Relaxed structures: Nb4V2CN5

One point defect at a time was put into Nb4V2CN5: C vacancy; O interstitial. The perfect cell has 48 atoms. Its lattice was held, and the atoms relaxed.

Nb4V2CN5 (P3m1), relaxed in r2SCAN+D3(BJ)-ATM:
{"group": "P3m1", "cell": {"a": 2.926, "c": 16.183}, "sites": [["C", "1a", 0, 0, 0.0028], ["N", "1a", 0, 0, 0.1763], ["N", "1a", 0, 0, 0.3304], ["N", "1a", 0, 0, 0.5029], ["N", "1a", 0, 0, 0.6583], ["N", "1a", 0, 0, 0.8295], ["Nb", "1b", "1/3", "2/3", 0.9191], ["Nb", "1c", "2/3", "1/3", 0.0866], ["Nb", "1c", "2/3", "1/3", 0.4166], ["Nb", "1c", "2/3", "1/3", 0.7448], ["V", "1b", "1/3", "2/3", 0.2522], ["V", "1b", "1/3", "2/3", 0.5805]]}

A neutral C vacancy in Nb4V2CN5 (P3m1), 48-atom cell, relaxed in r2SCAN:
{"group": "P3m1", "cell": {"a": 5.865, "c": 16.214}, "sites": [["C", "3d", 0.5, 0.0001, 0.0028], ["N", "1a", 0, 0, 0.1754], ["N", "1a", 0, 0, 0.3303], ["N", "1a", 0, 0, 0.5028], ["N", "1a", 0, 0, 0.6585], ["N", "1a", 0, 0, 0.8302], ["N", "3d", 0, 0.5, 0.3304], ["N", "3d", 0.0001, 0.5, 0.5028], ["N", "3d", 0.0007, 0.5003, 0.8298], ["N", "3d", 0.5, 0, 0.176], ["N", "3d", 0.5002, 0.0004, 0.6584], ["Nb", "1b", "1/3", "2/3", 0.0861], ["Nb", "1b", "1/3", "2/3", 0.4165], ["Nb", "1b", "1/3", "2/3", 0.7445], ["Nb", "1c", "2/3", "1/3", 0.9195], ["Nb", "3d", 0.1672, 0.3345, 0.9183], ["Nb", "3d", 0.3328, 0.1664, 0.745], ["Nb", "3d", 0.3333, 0.1667, 0.4165], ["Nb", "3d", 0.3347, 0.1674, 0.0877], ["V", "1c", "2/3", "1/3", 0.2523], ["V", "1c", "2/3", "1/3", 0.5804], ["V", "3d", 0.1663, 0.3327, 0.2519], ["V", "3d", 0.1666, 0.3332, 0.5806]]}

A neutral C vacancy in Nb4V2CN5 (P3m1), 48-atom cell, relaxed in PBEsol:
{"group": "P3m1", "cell": {"a": 5.837, "c": 16.041}, "sites": [["C", "3d", 0.5, 0.0001, 0.0028], ["N", "1a", 0, 0, 0.1753], ["N", "1a", 0, 0, 0.3304], ["N", "1a", 0, 0, 0.5028], ["N", "1a", 0, 0, 0.6584], ["N", "1a", 0, 0, 0.8303], ["N", "3d", 0.0001, 0.5, 0.3305], ["N", "3d", 0.0001, 0.5001, 0.5028], ["N", "3d", 0.001, 0.5005, 0.8296], ["N", "3d", 0.5002, 0.0004, 0.1762], ["N", "3d", 0.5003, 0.0006, 0.6583], ["Nb", "1b", "1/3", "2/3", 0.0866], ["Nb", "1b", "1/3", "2/3", 0.4166], ["Nb", "1b", "1/3", "2/3", 0.7443], ["Nb", "1c", "2/3", "1/3", 0.9191], ["Nb", "3d", 0.1672, 0.3343, 0.918], ["Nb", "3d", 0.3328, 0.1664, 0.7449], ["Nb", "3d", 0.3334, 0.1667, 0.4166], ["Nb", "3d", 0.3344, 0.1672, 0.088], ["V", "1c", "2/3", "1/3", 0.2526], ["V", "1c", "2/3", "1/3", 0.5803], ["V", "3d", 0.1663, 0.3327, 0.252], ["V", "3d", 0.1666, 0.3332, 0.5804]]}

A neutral C vacancy in Nb4V2CN5 (P3m1), 48-atom cell, relaxed in r2SCAN+D3(BJ)-ATM:
{"group": "P3m1", "cell": {"a": 5.853, "c": 16.183}, "sites": [["C", "3d", 0.5, 0.0001, 0.0028], ["N", "1a", 0, 0, 0.1754], ["N", "1a", 0, 0, 0.3303], ["N", "1a", 0, 0, 0.5029], ["N", "1a", 0, 0, 0.6585], ["N", "1a", 0, 0, 0.8302], ["N", "3d", 0, 0.5, 0.3304], ["N", "3d", 0.0001, 0.5, 0.5028], ["N", "3d", 0.0007, 0.5004, 0.8298], ["N", "3d", 0.5, 0.0001, 0.176], ["N", "3d", 0.5002, 0.0004, 0.6584], ["Nb", "1b", "1/3", "2/3", 0.0862], ["Nb", "1b", "1/3", "2/3", 0.4165], ["Nb", "1b", "1/3", "2/3", 0.7445], ["Nb", "1c", "2/3", "1/3", 0.9195], ["Nb", "3d", 0.1671, 0.3342, 0.9183], ["Nb", "3d", 0.3328, 0.1664, 0.745], ["Nb", "3d", 0.3333, 0.1667, 0.4165], ["Nb", "3d", 0.3345, 0.1672, 0.0877], ["V", "1c", "2/3", "1/3", 0.2523], ["V", "1c", "2/3", "1/3", 0.5804], ["V", "3d", 0.1663, 0.3327, 0.2519], ["V", "3d", 0.1666, 0.3332, 0.5806]]}

A neutral O interstitial in Nb4V2CN5 (P3m1), 48-atom cell, relaxed in r2SCAN:
49
Lattice="2.9326 -5.0794 0 -5.8652 0 0 0 0 -16.2137" pbc="T T T"
Nb -4.405 -0.882 -14.93
Nb -1.497 -0.925 -14.887
Nb -3.004 -3.515 -14.778
Nb 0.112 -3.508 -14.774
N -1.448 -2.595 -13.445
N 1.478 -2.566 -13.399
N -2.901 -0.083 -13.428
N 0.016 -0.101 -13.419
Nb -1.444 -4.285 -12.064
Nb -2.904 -1.742 -12.059
Nb 0.019 -1.742 -12.053
Nb 1.488 -4.282 -12.038
N -4.377 -2.576 -10.668
N -1.446 -2.579 -10.673
N -5.841 -0.038 -10.668
N -2.914 -0.041 -10.669
V -2.912 -3.403 -9.419
V 0.019 -3.402 -9.418
V -4.379 -0.864 -9.416
V -1.447 -0.865 -9.417
N -4.377 -2.543 -8.169
N -1.446 -2.542 -8.169
N -5.844 -0.002 -8.169
N -2.911 -0.002 -8.168
Nb -1.446 -4.224 -6.783
Nb 1.487 -4.225 -6.783
Nb -2.912 -1.686 -6.783
Nb 0.02 -1.686 -6.784
N -2.913 -5.056 -5.399
N 0.022 -5.057 -5.4
N -4.377 -2.516 -5.406
N -1.445 -2.517 -5.392
V -4.377 -0.797 -4.168
V -2.9 -3.343 -4.131
V 0.019 -3.344 -4.138
V -1.445 -0.798 -4.135
N -2.898 -4.984 -2.911
N 0.022 -4.966 -2.919
N -4.387 -2.517 -2.94
N -1.449 -2.481 -2.888
Nb -3.005 -1.553 -1.57
Nb 0.12 -1.559 -1.581
Nb 1.462 -4.191 -1.408
Nb -1.497 -4.142 -1.45
C -0.014 -5.05 -0.064
C -4.378 -2.536 -0.062
C -2.1 -2.532 -0.069
O -0.764 -2.534 -0.076
C -0.015 -0.025 -0.061

A neutral O interstitial in Nb4V2CN5 (P3m1), 48-atom cell, relaxed in PBEsol:
49
Lattice="2.9185 -5.055 0 -5.837 0 0 0 0 -16.0405" pbc="T T T"
Nb -4.382 -0.878 -14.762
Nb -1.491 -0.924 -14.723
Nb -2.99 -3.497 -14.605
Nb 0.109 -3.486 -14.605
N -1.441 -2.584 -13.294
N -2.886 -0.089 -13.277
N 0.013 -0.107 -13.27
N 1.471 -2.551 -13.248
Nb -1.437 -4.269 -11.931
Nb 1.481 -4.266 -11.904
Nb -2.89 -1.738 -11.923
Nb 0.018 -1.739 -11.916
N -1.44 -2.57 -10.554
N -2.9 -0.043 -10.55
N 1.481 -2.566 -10.549
N -5.813 -0.041 -10.55
V -2.898 -3.387 -9.315
V 0.019 -3.387 -9.314
V -4.358 -0.86 -9.312
V -1.441 -0.861 -9.312
N -4.357 -2.531 -8.082
N -1.439 -2.53 -8.082
N -5.816 -0.002 -8.082
N -2.898 -0.002 -8.081
Nb -1.44 -4.203 -6.712
Nb 1.479 -4.203 -6.712
Nb -2.898 -1.677 -6.714
Nb 0.019 -1.677 -6.715
N -4.356 -2.502 -5.352
N -2.9 -5.031 -5.345
N 0.023 -5.032 -5.346
N -1.439 -2.502 -5.34
V -2.886 -3.323 -4.096
V 0.017 -3.323 -4.104
V -4.356 -0.789 -4.13
V -1.438 -0.791 -4.095
N -2.884 -4.954 -2.888
N 0.017 -4.935 -2.894
N -4.365 -2.507 -2.918
N -1.441 -2.466 -2.864
Nb 0.117 -1.554 -1.577
Nb -2.99 -1.546 -1.569
Nb 1.457 -4.17 -1.401
Nb -1.489 -4.118 -1.436
C -0.013 -5.027 -0.063
C -4.35 -2.523 -0.061
C -2.091 -2.518 -0.067
O -0.751 -2.527 -0.08
C -0.015 -0.025 -0.059

A neutral O interstitial in Nb4V2CN5 (P3m1), 48-atom cell, relaxed in r2SCAN+D3(BJ)-ATM:
49
Lattice="2.9264 -5.0686 0 -5.8527 0 0 0 0 -16.1825" pbc="T T T"
Nb -4.394 -0.88 -14.9
Nb -1.492 -0.923 -14.858
Nb -2.998 -3.507 -14.748
Nb 0.111 -3.499 -14.745
N -1.445 -2.589 -13.419
N 1.475 -2.56 -13.373
N -2.895 -0.084 -13.402
N 0.016 -0.102 -13.393
Nb -1.441 -4.277 -12.04
Nb 1.485 -4.274 -12.015
Nb -2.898 -1.739 -12.035
Nb 0.019 -1.739 -12.029
N -1.444 -2.574 -10.652
N -4.368 -2.571 -10.646
N -5.829 -0.039 -10.647
N -2.908 -0.041 -10.647
V -2.905 -3.396 -9.401
V 0.019 -3.395 -9.399
V -4.37 -0.863 -9.397
V -1.444 -0.864 -9.398
N -4.368 -2.538 -8.153
N -1.443 -2.537 -8.154
N -5.832 -0.002 -8.154
N -2.905 -0.002 -8.153
Nb -1.443 -4.215 -6.77
Nb 1.483 -4.215 -6.77
Nb -2.905 -1.682 -6.771
Nb 0.02 -1.682 -6.771
N -2.907 -5.045 -5.388
N 0.022 -5.045 -5.389
N -4.368 -2.511 -5.395
N -1.442 -2.511 -5.381
V -4.368 -0.794 -4.16
V -2.894 -3.335 -4.124
V 0.018 -3.336 -4.132
V -1.442 -0.796 -4.128
N -2.892 -4.973 -2.907
N 0.021 -4.954 -2.915
N -4.378 -2.512 -2.936
N -1.445 -2.476 -2.884
Nb -2.998 -1.55 -1.569
Nb 0.119 -1.556 -1.579
Nb 1.46 -4.183 -1.407
Nb -1.492 -4.134 -1.447
C -0.013 -5.039 -0.064
C -4.368 -2.53 -0.062
C -2.097 -2.527 -0.069
O -0.762 -2.529 -0.076
C -0.014 -0.025 -0.061
